Crystal record: Cr3C (Immm)

Cr3C was built from Ti3C (Immm) by replacing Ti by Cr.

Our DFT code relaxed the cell in r2SCAN, with our DFT code's soft PAW datasets, plane waves to 500 eV, Gaussian smearing of 0.1 eV. A copy was also relaxed with the hybrid HSE06 (our DFT code) and PBEsol (our DFT code).

Computing times, on virtual CPUs of a shared AMD EPYC server
Method | k-points | One run
r2SCAN (our DFT code) | 13×13×13 | 39 s on 1 CPU
PBEsol (our DFT code) | 13×13×13 | 30 s on 1 CPU
r2SCAN (our DFT code, second run) | 13×13×13 | 32 s on 1 CPU
MS1 (VASP) | 13×13×13 | not given
HSE06 (our DFT code) | 11×11×11 | 47 s on 4 CPUs
HSEsol (our DFT code) | 11×11×11 | 38 s on 4 CPUs
RPA@r2SCAN (VASP) | n/a | not given
One run is the wall time to compute the 4-atom cell from scratch, at fixed geometry with those k-points, plus any analysis of its bands, orbitals and charges, which differs between methods. The RPA's time for a cell covers about twenty starts of its program, on the primitive cell and several k-meshes, which count as one run.

A machine-learned potential finds that this structure, once disturbed, distorts and gains at least 20 meV per atom. The properties listed below are for a state with no moment on Cr. The formation energy's elemental references include diamond-cubic C. The Fermi velocity is from interpolated bands, which at times puts it 10 to 20% too low. HSE06 tends to make a metal's bands too wide and its moments too large, so a GGA is often nearer to measurement. The density of states is a broadened average over interpolated bands, and can be 20% or more from the value at the Fermi level itself.

{"space_group": "Immm (No. 71)", "abc_angstrom": [2.681, 3.931, 7.72], "angles": [90, 90, 90], "sites": [["C", "2d", 0, 0.5, 0], ["Cr", "2a", 0, 0, 0], ["Cr", "4i", 0, 0, 0.3231]]}

Property | Method and value
Formation energy (eV/atom) | r2SCAN gives 0.255, HSE06 gives 0.911, PBEsol gives 0.018
Volume per atom (Å³) | r2SCAN gives 10.17, HSE06 gives 9.86, PBEsol gives 10.04
Density of states at E_F (states/eV per atom) | r2SCAN gives 0.97, HSE06 gives 0.58, PBEsol gives 1.04
Highest phonon at Γ (cm⁻¹) | r2SCAN gives 732, HSE06 gives 738, PBEsol gives 757
Mean Fermi velocity (10⁵ m/s) | r2SCAN gives 3.0, HSE06 gives 4.4, PBEsol gives 2.8

It has no band gap in r2SCAN, and the states at the Fermi level are mainly Cr d. It has none in HSE06 or HSEsol either.

A sample of this composition has been made, with a cell that fits Pnma (quoted by Tirumalasetty et al., 2014).

At 0 K, r2SCAN finds no imaginary vibration at the zone centre, though PBEsol finds it unstable against strain. In r2SCAN it is unstable against its elements. The RPA's numerical error is about 5 meV per atom in a crystal with a clear gap and 15 in one without, or at times three times that, so it doesn't resolve smaller differences. Its formation energies count from magnetic elements whose own energies can be 0.1 to 0.2 eV per atom off. In RPA@r2SCAN (VASP), at the r2SCAN geometry, this crystal's formation energy from the elements is 0.047 eV/atom.